LaVS4 (I41/a)

This crystal was derived from LaVO4 (I41/a) by replacing O by S.

Method
VASP relaxed the cell in r2SCAN, with PBE PAW potentials (S, V_sv, La), a 520 eV cutoff, Gaussian smearing of 0.02 eV. That geometry also served for G0W0@r2SCAN (VASP). A copy was also relaxed with PBEsol (Quantum ESPRESSO).

Computing times, on virtual CPUs of a shared Intel Xeon server
Method | k-points | One run
r2SCAN (VASP) | 4×4×4 | not given
PBEsol (Quantum ESPRESSO) | 4×4×4 | 3 min on 4 CPUs
revPBE0 (VASP) | 3×3×3 | not given
HSE06 (VASP) | 3×3×3 | not given
G0W0@r2SCAN (VASP) | 2×2×2 | not given
evGW@r2SCAN (VASP) | 2×2×2 | not given
One run is the wall time to compute the 12-atom cell from scratch, at fixed geometry with those k-points, plus any analysis of its bands, orbitals and charges, which differs between methods. Semilocal runs correct the energies, forces and stresses of revPBE0 (VASP) and HSE06 (VASP) for a coarse k-mesh, and a single run's time leaves them out.

The G0W0@r2SCAN gap is rough, as its basis and k-mesh aren't fully converged. The formation energy's elemental references include the S8 molecule.

Structure
The crystal is tetragonal (I41/a). Its primitive cell in POSCAR format:
LaVS4
1.0
0 -6.2397 0
-6.2397 0 0
3.1199 -3.1199 -7.3288
S V La
8 2 2
Direct
0.5881 0.0383 0.342
0.1619 0.7117 0.158
0.4463 0.1619 0.842
0.3037 0.5881 0.658
0.0699 0.3037 0.342
0.6801 0.4463 0.158
0.7117 0.6801 0.842
0.0383 0.0699 0.658
0.25 0.25 0.5
0.5 0.5 0
0.75 0.75 0.5
0 0 0

Stability
At 0 K, PBEsol finds no imaginary vibration at the zone centre.

Properties
Property | r2SCAN | G0W0@r2SCAN | PBEsol
Band gap (eV) | 0.98 | 1.90 | 0.69
Formation energy (eV/atom) | −1.458 | n/a | −1.245
Volume per atom (Å³) | 23.78 | n/a | 22.84
Bulk modulus (GPa) | 64 | n/a | 67

In r2SCAN the gap is direct; the valence edge is mainly S p; the conduction edge is mainly V d. evGW@r2SCAN tends to overestimate gaps. The self-consistent evGW@r2SCAN in the program VASP gives a band gap of 2.51 eV. revPBE0 typically makes a semiconductor's gap 0.6 eV too wide. The hybrid revPBE0 in the program VASP disagrees on the band gap, giving 2.38 eV.